Crystal record: Ti6LiAs2 (P-62m)

Ti6LiAs2 was derived from Ti6ZnAs2 (P-62m) by replacing Zn by Li.

We optimised the atoms and lattice with plane-wave r2SCAN in our DFT code, keeping the symmetry. For comparison we relaxed it with the hybrid HSE06 (our DFT code) and PBEsol (our DFT code).

Computing times, on virtual CPUs of a shared AMD EPYC server
Method | k-points | One run
r2SCAN (our DFT code) | 5×5×9 | 41 s on 1 CPU
PBEsol (our DFT code) | 5×5×9 | 22 s on 1 CPU
mBEEF (VASP) | 5×5×9 | not given
HSE06 (our DFT code) | 5×5×9 | 77 s on 4 CPUs
One run is the wall time to compute the 9-atom cell from scratch, at fixed geometry with those k-points, plus any analysis of its bands, orbitals and charges, which differs between methods.

The resistivity is only the part that phonons cause in a perfect, ordered crystal, by the Boltzmann equation with harmonic phonons and no thermal expansion. In tests, half of 74 compounds measured 1.1 to 2 times r2SCAN's value, or 1.2 to 2.1 times PBEsol's, in part from their defects. A quarter measured more, carbides often several times as much, and a few about a third less than was computed. With a mean free path under about 3 nm a real metal's resistivity begins to saturate. That is left out, and may be why PBEsol puts titanium's and vanadium's about 25% high. Vanadium's is 60% high in r2SCAN, which makes its coupling too strong. The mean over directions is the inverse of the mean conductivity, and is near a polycrystal's value. HSE06 tends to make a metal's bands too wide and its moments too large, so a GGA is often nearer to measurement.

{"space_group": "P-62m (No. 189)", "abc_angstrom": [6.92, 6.92, 3.43], "angles": [90, 90, 120], "sites": [["Ti", "3f", 0, 0.586, 0], ["Ti", "3g", 0, 0.2483, 0.5], ["Li", "1a", 0, 0, 0], ["As", "2d", 0.3333, 0.6667, 0.5]]}

Method | Formation energy (eV/atom) | Volume per atom (Å³) | Resistivity from phonons at 300 K (mean over directions), in μΩ cm | Bulk modulus (GPa)
r2SCAN | −0.469 | 15.81 | 109.4 | n/a
HSE06 | −0.473 | 15.54 | n/a | 135
PBEsol | −0.443 | 15.39 | n/a | 128

It has no band gap in r2SCAN, and the states at the Fermi level are mainly Ti d. It has none in HSE06 either.

At 0 K, r2SCAN finds no imaginary vibration in a supercell of 144 atoms.